Relaxed structures: VWMo2Si8

Films of VWMo2Si8 with (010) faces were cut to different thicknesses. Each has the bulk's composition, and bare surfaces. Indices refer to the conventional cell of the ordered crystal (Cmm2). The in-plane lattice was held at the bulk's, and all atoms relaxed.

VWMo2Si8 (Cmm2), relaxed in PBEsol:
{"group": "Cmm2", "cell": {"a": 4.494, "b": 7.808, "c": 8.974}, "sites": [["Mo", "2a", 0, 0, 0.4998], ["Mo", "2b", 0, 0.5, 0.2503], ["Si", "4e", 0, 0.164, 0.246], ["Si", "4e", 0, 0.1644, 0.7539], ["Si", "4e", 0, 0.3333, 0.4993], ["Si", "4e", 0, 0.3334, 0.0007], ["V", "2a", 0, 0, 0.0001], ["W", "2b", 0, 0.5, 0.75]]}

VWMo2Si8 (Cmm2), relaxed in r2SCAN+rVV10+SOC:
{"group": "Cmm2", "cell": {"a": 4.5, "b": 7.793, "c": 8.986}, "sites": [["Mo", "2a", 0, 0, 0.4999], ["Mo", "2b", 0, 0.5, 0.2502], ["Si", "4e", 0, 0.164, 0.2458], ["Si", "4e", 0, 0.1644, 0.7541], ["Si", "4e", 0, 0.3334, 0.0006], ["Si", "4e", 0, 0.3334, 0.4994], ["V", "2a", 0, 0, 0.9999], ["W", "2b", 0, 0.5, 0.75]]}

The (010) surface of VWMo2Si8 (Cmm2), 3.9 Å film, relaxed in r2SCAN:
12
Lattice="9.0011 0 0 0 4.5076 0 0 0 15.6029" pbc="T T F"
Si 4.484 0 6.581
Si 8.994 0 6.6
Si 2.23 2.254 6.586
Si 6.794 2.254 6.598
W 2.238 0 7.801
Mo 6.749 0 7.801
V 0.013 2.254 7.801
Mo 4.5 2.254 7.801
Si 4.484 0 9.021
Si 8.994 0 9.002
Si 2.23 2.254 9.017
Si 6.794 2.254 9.005

The (010) surface of VWMo2Si8 (Cmm2), 3.9 Å film, relaxed in PBEsol:
12
Lattice="8.9744 0 0 0 4.4938 0 0 0 15.6029" pbc="T T F"
Si 4.478 0 6.576
Si 8.966 0 6.597
Si 2.22 2.247 6.583
Si 6.772 2.247 6.595
W 2.234 0 7.801
Mo 6.728 0 7.801
V 0.01 2.247 7.801
Mo 4.489 2.247 7.801
Si 4.478 0 9.027
Si 8.966 0 9.006
Si 2.22 2.247 9.02
Si 6.772 2.247 9.008

The (010) surface of VWMo2Si8 (Cmm2), 3.9 Å film, relaxed in r2SCAN+rVV10+SOC:
12
Lattice="8.9856 0 0 0 4.4996 0 0 0 15.6029" pbc="T T F"
Si 4.48 0 6.579
Si 8.979 0 6.599
Si 2.224 2.25 6.584
Si 6.782 2.25 6.597
W 2.236 0 7.801
Mo 6.737 0 7.801
V 0.013 2.25 7.801
Mo 4.491 2.25 7.801
Si 4.48 0 9.024
Si 8.979 0 9.004
Si 2.224 2.25 9.019
Si 6.782 2.25 9.006

The (010) surface of VWMo2Si8 (Cmm2), 7.8 Å film, relaxed in r2SCAN:
24
Lattice="9.0011 0 0 0 4.5076 0 0 0 19.5069" pbc="T T F"
Si 4.502 0 6.578
Si 2.228 2.254 6.637
Si 8.992 0 6.691
Si 6.781 2.254 6.656
V 0.001 2.254 7.779
Mo 4.504 2.254 7.805
W 2.251 0 7.853
Mo 6.747 0 7.857
Si 4.502 0 9.122
Si 8.996 0 9.14
Si 2.239 2.254 9.117
Si 6.764 2.254 9.119
Si 2.239 0 10.39
Si 6.764 0 10.388
Si 4.502 2.254 10.385
Si 8.996 2.254 10.367
Mo 6.747 2.254 11.649
V 0.001 0 11.728
Mo 4.504 0 11.702
W 2.251 2.254 11.653
Si 8.992 2.254 12.815
Si 2.228 0 12.87
Si 6.781 0 12.851
Si 4.502 2.254 12.929

The (010) surface of VWMo2Si8 (Cmm2), 7.8 Å film, relaxed in PBEsol:
24
Lattice="8.9744 0 0 0 4.4938 0 0 0 19.5069" pbc="T T F"
Si 4.492 0 6.569
Si 2.224 2.247 6.623
Si 6.759 2.247 6.644
Si 8.963 0 6.679
V 0.001 2.247 7.779
Mo 4.491 2.247 7.802
W 2.244 0 7.851
Mo 6.726 0 7.857
Si 4.49 0 9.122
Si 8.969 0 9.137
Si 2.232 2.247 9.114
Si 6.744 2.247 9.116
Si 2.232 0 10.393
Si 6.744 0 10.391
Si 4.49 2.247 10.385
Si 8.969 2.247 10.37
V 0.001 0 11.728
Mo 4.491 0 11.705
W 2.244 2.247 11.656
Mo 6.726 2.247 11.65
Si 8.963 2.247 12.828
Si 2.224 0 12.884
Si 6.759 0 12.863
Si 4.492 2.247 12.938

The (010) surface of VWMo2Si8 (Cmm2), 7.8 Å film, relaxed in r2SCAN+rVV10+SOC:
24
Lattice="8.9856 0 0 0 4.4996 0 0 0 19.5069" pbc="T T F"
Si 4.494 0 6.573
Si 2.225 2.25 6.631
Si 8.977 0 6.687
Si 6.77 2.25 6.652
V 0.002 2.25 7.781
Mo 4.496 2.25 7.806
W 2.247 0 7.854
Mo 6.735 0 7.858
Si 4.495 0 9.122
Si 8.98 0 9.139
Si 2.234 2.25 9.116
Si 6.753 2.25 9.119
Si 2.234 0 10.391
Si 6.753 0 10.388
Si 4.495 2.25 10.385
Si 8.98 2.25 10.368
Mo 6.735 2.25 11.649
V 0.002 0 11.726
Mo 4.496 0 11.701
W 2.247 2.25 11.653
Si 8.977 2.25 12.82
Si 2.225 0 12.876
Si 6.77 0 12.855
Si 4.494 2.25 12.934

The (010) surface of VWMo2Si8 (Cmm2), 11.7 Å film, relaxed in r2SCAN:
36
Lattice="9.0011 0 0 0 4.5076 0 0 0 23.4109" pbc="T T F"
Si 4.5 0 6.586
Si 2.241 2.254 6.614
Si 6.772 2.254 6.632
Si 8.992 0 6.698
V 0.002 2.254 7.767
Mo 4.503 2.254 7.805
W 2.25 0 7.851
Mo 6.747 0 7.853
Si 4.504 0 9.108
Si 8.994 0 9.149
Si 2.225 2.254 9.099
Si 6.778 2.254 9.101
Si 2.228 0 10.414
Si 6.773 0 10.418
Si 4.504 2.254 10.394
Si 8.996 2.254 10.418
V 0.001 0 11.705
Mo 4.503 0 11.705
W 2.248 2.254 11.705
Mo 6.751 2.254 11.705
Si 2.228 0 12.996
Si 6.773 0 12.993
Si 4.504 2.254 13.017
Si 8.996 2.254 12.993
Si 4.504 0 14.302
Si 8.994 0 14.262
Si 2.225 2.254 14.311
Si 6.778 2.254 14.31
W 2.25 0 15.56
Mo 6.747 0 15.558
V 0.002 2.254 15.644
Mo 4.503 2.254 15.605
Si 8.992 0 16.713
Si 4.5 0 16.825
Si 2.241 2.254 16.797
Si 6.772 2.254 16.779

The (010) surface of VWMo2Si8 (Cmm2), 11.7 Å film, relaxed in PBEsol:
36
Lattice="8.9744 0 0 0 4.4938 0 0 0 23.4109" pbc="T T F"
Si 4.49 0 6.577
Si 2.236 2.247 6.599
Si 6.748 2.247 6.618
Si 8.963 0 6.685
W 2.243 0 7.846
V 0.001 2.247 7.763
Mo 4.49 2.247 7.802
Mo 6.727 0 7.851
Si 4.492 0 9.107
Si 8.967 0 9.143
Si 2.218 2.247 9.094
Si 6.758 2.247 9.097
Si 2.222 0 10.412
Si 6.752 0 10.416
Si 4.491 2.247 10.391
Si 8.969 2.247 10.415
V 0.001 0 11.705
Mo 4.489 0 11.705
W 2.24 2.247 11.705
Mo 6.731 2.247 11.705
Si 2.222 0 12.999
Si 6.752 0 12.995
Si 4.491 2.247 13.02
Si 8.969 2.247 12.996
Si 4.492 0 14.304
Si 8.967 0 14.267
Si 2.218 2.247 14.316
Si 6.758 2.247 14.314
W 2.243 0 15.565
Mo 6.727 0 15.56
V 0.001 2.247 15.647
Mo 4.49 2.247 15.609
Si 8.963 0 16.725
Si 4.49 0 16.834
Si 2.236 2.247 16.812
Si 6.748 2.247 16.792

The (010) surface of VWMo2Si8 (Cmm2), 11.7 Å film, relaxed in r2SCAN+rVV10+SOC:
36
Lattice="8.9856 0 0 0 4.4996 0 0 0 23.4109" pbc="T T F"
Si 4.492 0 6.582
Si 2.235 2.25 6.611
Si 6.76 2.25 6.629
Si 8.977 0 6.696
V 0.002 2.25 7.772
Mo 4.495 2.25 7.809
W 2.246 0 7.853
Mo 6.735 0 7.855
Si 4.497 0 9.11
Si 8.979 0 9.15
Si 2.221 2.25 9.101
Si 6.767 2.25 9.102
Si 2.224 0 10.416
Si 6.762 0 10.419
Si 4.496 2.25 10.394
Si 8.981 2.25 10.419
V 0.001 0 11.705
Mo 4.494 0 11.705
W 2.244 2.25 11.705
Mo 6.739 2.25 11.705
Si 2.224 0 12.995
Si 6.762 0 12.992
Si 4.496 2.25 13.017
Si 8.981 2.25 12.992
Si 4.497 0 14.301
Si 8.979 0 14.261
Si 2.221 2.25 14.31
Si 6.767 2.25 14.309
W 2.246 0 15.558
Mo 6.735 0 15.556
V 0.002 2.25 15.639
Mo 4.495 2.25 15.602
Si 8.977 0 16.714
Si 4.492 0 16.828
Si 2.235 2.25 16.8
Si 6.76 2.25 16.782
